Relaxed structures: TaSe2

One point defect at a time was put into TaSe2: Se vacancy; Ta vacancy; O interstitial. The perfect cell has 24 atoms. Its lattice was held, and the atoms relaxed.

TaSe2 (P63/mmc), relaxed in r2SCAN+D3(BJ):
{"group": "P6_3/mmc", "cell": {"a": 3.448, "c": 12.779}, "sites": [["Se", "4f", "1/3", "2/3", 0.1202], ["Ta", "2b", 0, 0, 0.25]]}

A neutral Se vacancy in TaSe2 (P63/mmc), 24-atom cell, relaxed in r2SCAN+D3(BJ):
{"group": "P3m1", "cell": {"a": 6.897, "c": 12.779}, "sites": [["Se", "1a", 0, 0, 0.3386], ["Se", "1c", "2/3", "1/3", 0.6265], ["Se", "1c", "2/3", "1/3", 0.8762], ["Se", "3d", 0.0031, 0.5015, 0.3885], ["Se", "3d", 0.0051, 0.5025, 0.1181], ["Se", "3d", 0.1677, 0.3353, 0.62], ["Se", "3d", 0.1678, 0.3356, 0.8821], ["Ta", "1b", "1/3", "2/3", 0.253], ["Ta", "1b", "1/3", "2/3", 0.7508], ["Ta", "3d", 0.3197, 0.1599, 0.7512], ["Ta", "3d", 0.3799, 0.19, 0.2536]]}

A neutral Se vacancy in TaSe2 (P63/mmc), 24-atom cell, relaxed in PBE+D3(BJ):
{"group": "P3m1", "cell": {"a": 6.851, "c": 12.345}, "sites": [["Se", "1a", 0, 0, 0.3493], ["Se", "1c", "2/3", "1/3", 0.6174], ["Se", "1c", "2/3", "1/3", 0.8843], ["Se", "3d", 0.0024, 0.5012, 0.3939], ["Se", "3d", 0.0043, 0.5021, 0.1118], ["Se", "3d", 0.1666, 0.3333, 0.6141], ["Se", "3d", 0.1667, 0.3335, 0.8868], ["Ta", "1b", "1/3", "2/3", 0.2525], ["Ta", "1b", "1/3", "2/3", 0.7502], ["Ta", "3d", 0.3283, 0.1642, 0.7507], ["Ta", "3d", 0.3754, 0.1877, 0.2534]]}

A neutral Ta vacancy in TaSe2 (P63/mmc), 24-atom cell, relaxed in r2SCAN+D3(BJ):
{"group": "P-6m2", "cell": {"a": 6.897, "c": 12.779}, "sites": [["Se", "2h", "1/3", "2/3", 0.3653], ["Se", "2i", "2/3", "1/3", 0.1249], ["Se", "6n", 0.17, 0.3399, 0.1303], ["Se", "6n", 0.3357, 0.1678, 0.3719], ["Ta", "1b", 0, 0, 0.5], ["Ta", "3j", 0.0172, 0.5086, 0], ["Ta", "3k", 0.0139, 0.5069, 0.5]]}

A neutral Ta vacancy in TaSe2 (P63/mmc), 24-atom cell, relaxed in PBE+D3(BJ):
{"group": "P-6m2", "cell": {"a": 6.851, "c": 12.345}, "sites": [["Se", "2h", "1/3", "2/3", 0.3588], ["Se", "2i", "2/3", "1/3", 0.1309], ["Se", "6n", 0.1668, 0.3336, 0.135], ["Se", "6n", 0.3355, 0.1677, 0.3657], ["Ta", "1b", 0, 0, 0.5], ["Ta", "3j", 0.0158, 0.5079, 0], ["Ta", "3k", 0.0113, 0.5057, 0.5]]}

A neutral O interstitial in TaSe2 (P63/mmc), 24-atom cell, relaxed in r2SCAN+D3(BJ):
25
Lattice="6.8968 0 0 -3.4484 5.9728 0 0 0 12.7795" pbc="T T T"
Se -0.037 1.922 1.475
Se -1.78 4.947 1.475
Se 1.705 4.947 1.475
Se 3.411 1.945 1.554
Ta -1.682 2.991 3.138
Ta 1.608 2.991 3.138
Ta -0.037 5.845 3.146
Ta 3.411 5.927 3.155
Se 3.411 1.967 4.707
Se -0.037 1.932 4.831
Se -1.774 4.943 4.824
Se 1.699 4.943 4.824
Se 2.215 1.117 7.792
Se 4.607 1.117 7.792
Se -0.037 4.042 7.836
Se 3.411 4.135 7.986
O -0.037 1.693 9.175
Ta -1.684 3.029 9.57
Ta 1.609 3.029 9.57
Ta -0.037 5.772 9.741
Ta 3.411 5.847 9.815
Se 1.755 0.897 11.324
Se 5.067 0.897 11.324
Se 3.411 3.791 11.332
Se -0.037 3.842 11.386

A neutral O interstitial in TaSe2 (P63/mmc), 24-atom cell, relaxed in PBE+D3(BJ):
25
Lattice="6.8511 0 0 -3.4256 5.9333 0 0 0 12.3451" pbc="T T T"
Se -0.037 1.915 1.353
Se 3.388 1.935 1.425
Se -1.766 4.918 1.36
Se 1.692 4.918 1.36
Ta -1.677 2.965 3.032
Ta 1.603 2.965 3.032
Ta -0.037 5.83 3.041
Ta 3.388 5.898 3.059
Se 3.388 1.968 4.608
Se -1.755 4.912 4.735
Se 1.681 4.912 4.735
Se -0.037 1.928 4.755
Se 2.167 1.09 7.464
Se 4.609 1.09 7.464
Se -0.037 4.028 7.508
Se 3.388 4.078 7.617
O -0.037 1.678 8.829
Ta -1.688 2.998 9.245
Ta 1.613 2.998 9.245
Ta -0.037 5.762 9.423
Ta 3.388 5.781 9.459
Se 1.726 0.893 11.013
Se 5.051 0.893 11.013
Se 3.388 3.771 11.02
Se -0.037 3.826 11.068
